Relaxed structures: NbP

One point defect at a time was put into NbP: P vacancy; Nb vacancy. The perfect cell has 36 atoms. Its lattice was held, and the atoms relaxed.

A neutral P vacancy in NbP (I41md), 36-atom cell, relaxed in PBE (Quantum ESPRESSO):
{"group": "Imm2", "cell": {"a": 10.035, "b": 10.035, "c": 11.458}, "sites": [["Nb", "2a", 0, 0, 0.1667], ["Nb", "2b", 0, 0.5, 0.4179], ["Nb", "4c", 0.1662, 0.5, 0.6664], ["Nb", "4c", 0.1666, 0, 0.9172], ["Nb", "4d", 0, 0.1685, 0.4161], ["Nb", "4d", 0, 0.3346, 0.1667], ["Nb", "8e", 0.1665, 0.3337, 0.9165], ["Nb", "8e", 0.1678, 0.1668, 0.6667], ["P", "2b", 0, 0.5, 0.8339], ["P", "4c", 0.163, 0, 0.3369], ["P", "4c", 0.1698, 0.5, 0.084], ["P", "4d", 0, 0.1649, 0.832], ["P", "4d", 0, 0.3305, 0.5838], ["P", "8e", 0.1671, 0.1672, 0.0845], ["P", "8e", 0.1672, 0.3325, 0.3332]]}

A neutral Nb vacancy in NbP (I41md), 36-atom cell, relaxed in PBE (Quantum ESPRESSO):
{"group": "Imm2", "cell": {"a": 10.035, "b": 10.035, "c": 11.458}, "sites": [["Nb", "2b", 0, 0.5, 0.4174], ["Nb", "4c", 0.1665, 0.5, 0.666], ["Nb", "4c", 0.1712, 0, 0.9196], ["Nb", "4d", 0, 0.1637, 0.4164], ["Nb", "4d", 0, 0.3344, 0.1658], ["Nb", "8e", 0.1668, 0.1666, 0.6667], ["Nb", "8e", 0.1676, 0.3343, 0.9171], ["P", "2a", 0, 0, 0.5845], ["P", "2b", 0, 0.5, 0.8329], ["P", "4c", 0.1673, 0.5, 0.0829], ["P", "4c", 0.1686, 0, 0.3287], ["P", "4d", 0, 0.164, 0.8356], ["P", "4d", 0, 0.3324, 0.583], ["P", "8e", 0.1644, 0.1675, 0.0861], ["P", "8e", 0.165, 0.3317, 0.334]]}
